Orthorhombic MgTi5Al2 from first principles

MgTi5Al2 was built from Ti3Al (I4/mmm) by replacing 16.7% of the Ti by Mg in an ordered pattern.

How was it computed?
Structure relaxed by r2SCAN in our DFT code. Also run on that structure: PBEsol+SOC (VASP). Relaxed separately: PBEsol (our DFT code).

Computing times, on virtual CPUs of a shared AMD EPYC server
Method | k-points | One run
r2SCAN (our DFT code) | 9×9×7 | 96 s on 1 CPU
PBEsol (our DFT code) | 9×9×7 | 59 s on 1 CPU
PBEsol+SOC (VASP) | 9×9×7 | not given
SCAN (VASP) | 9×9×7 | not given
PBEsol+DMFT (w2dynamics) | 8×8×6 | not given
One run is the wall time to compute the 8-atom cell from scratch, at fixed geometry with those k-points, plus any analysis of its bands, orbitals and charges, which differs between methods. DMFT's k-points and times are for primitive cells, which can have fewer atoms, and one run covers its bands and all the iterations of its loop.

The density of states is a broadened average over interpolated bands, and can be 20% or more from the value at the Fermi level itself.

Where are the atoms?
The crystal is orthorhombic (Cmmm). Its primitive cell in extended XYZ format, in Å:
8
Lattice="-2.0256 2.0256 4.174 2.0256 -2.0256 4.174 4.0282 4.0282 0" pbc="T T T"
Al 0 0 4.174
Al 2.014 2.014 0
Mg 0 0 0
Ti 2.014 2.014 4.174
Ti 0.04 2.066 2.087
Ti 3.988 1.962 2.087
Ti 2.066 0.04 2.087
Ti 1.962 3.988 2.087

What does the calculation predict?
Formation energy (eV/atom): r2SCAN gives −0.182, PBEsol gives −0.165
Volume per atom (Å³): r2SCAN gives 17.03, PBEsol gives 16.62
Bulk modulus (GPa): PBEsol gives 105
Density of states within 0.4 eV of E_F (states/eV per atom): r2SCAN gives 1.00, PBEsol gives 1.07, PBEsol+SOC gives 1.10
Shear modulus (GPa): PBEsol gives 52
Debye temperature from elasticity (K): PBEsol gives 470

It has no band gap in r2SCAN, and the states at the Fermi level are mainly Ti d. The force field EAM disagrees on the shear modulus, giving 20 GPa. Dynamical mean-field theory (PBEsol+DMFT in w2dynamics; U = 3.7 eV and J = 0.57 eV on Ti d) describes the paramagnet at 600 K. Such results depend on U and J. The paramagnet is a Fermi liquid. It has a mass enhancement of 1.3 and no large unscreened d moment.

What is known of its stability?
At 0 K, r2SCAN finds no imaginary vibration at the zone centre. Its r2SCAN energy of mixing from Ti3Al and Mg3Al in the I4/mmm structure is +45 meV/atom.